Relaxed structures: Nb2Ru3Co3

The amount of Au in Nb2Ru3Co3 was varied, by putting it in place of one Ru atom (next to 4 Co, 4 Nb and 4 Ru) in cells of 32 and 16 atoms. In each cell the atoms and the lattice relaxed.

Au substituting for Ru (next to 4 Co, 4 Nb and 4 Ru) in Nb2Ru3Co3 (P-4m2), 8.33% Au, relaxed in PBEsol (VASP):
{"group": "I-4m2", "cell": {"a": 7.513, "c": 14.79}, "sites": [["Au", "2a", 0, 0, 0], ["Co", "2c", 0, 0.5, 0.25], ["Co", "2d", 0, 0.5, 0.75], ["Co", "4e", 0, 0, 0.2495], ["Co", "8i", 0, 0.2492, 0.628], ["Co", "8i", 0, 0.2502, 0.129], ["Nb", "8g", 0.2438, 0.2438, 0.5], ["Nb", "8h", 0.2499, 0.2501, 0.75], ["Ru", "2b", 0, 0, 0.5], ["Ru", "4f", 0, 0.5, 0.5], ["Ru", "8i", 0, 0.2503, 0.3715], ["Ru", "8i", 0, 0.2531, 0.8704]]}

Au substituting for Ru (next to 4 Co, 4 Nb and 4 Ru) in Nb2Ru3Co3 (P-4m2), 8.33% Au, relaxed in r2SCAN (VASP):
{"group": "I-4m2", "cell": {"a": 7.558, "c": 14.879}, "sites": [["Au", "2a", 0, 0, 0], ["Co", "2c", 0, 0.5, 0.25], ["Co", "2d", 0, 0.5, 0.75], ["Co", "4e", 0, 0, 0.2495], ["Co", "8i", 0, 0.2493, 0.6283], ["Co", "8i", 0, 0.2501, 0.1293], ["Nb", "8g", 0.2433, 0.2433, 0.5], ["Nb", "8h", 0.2499, 0.2501, 0.75], ["Ru", "2b", 0, 0, 0.5], ["Ru", "4f", 0, 0.5, 0], ["Ru", "8i", 0, 0.2502, 0.3713], ["Ru", "8i", 0, 0.253, 0.8702]]}

Au substituting for Ru (next to 4 Co, 4 Nb and 4 Ru) in Nb2Ru3Co3 (P-4m2), 16.7% Au, relaxed in PBEsol (VASP):
{"group": "I-42m", "cell": {"a": 5.343, "c": 14.726}, "sites": [["Au", "2a", 0, 0, 0], ["Co", "4e", 0, 0, 0.2512], ["Co", "8i", 0.2496, 0.2496, 0.1284], ["Nb", "4c", 0, 0.5, 0], ["Nb", "4d", 0, 0.5, 0.25], ["Ru", "2b", 0, 0, 0.5], ["Ru", "8i", 0.2475, 0.2475, 0.3705]]}

Au substituting for Ru (next to 4 Co, 4 Nb and 4 Ru) in Nb2Ru3Co3 (P-4m2), 16.7% Au, relaxed in r2SCAN (VASP):
{"group": "I-42m", "cell": {"a": 5.373, "c": 14.824}, "sites": [["Au", "2a", 0, 0, 0], ["Co", "4e", 0, 0, 0.2518], ["Co", "8i", 0.2494, 0.2494, 0.1287], ["Nb", "4c", 0, 0.5, 0], ["Nb", "4d", 0, 0.5, 0.25], ["Ru", "2b", 0, 0, 0.5], ["Ru", "8i", 0.2481, 0.2481, 0.3703]]}
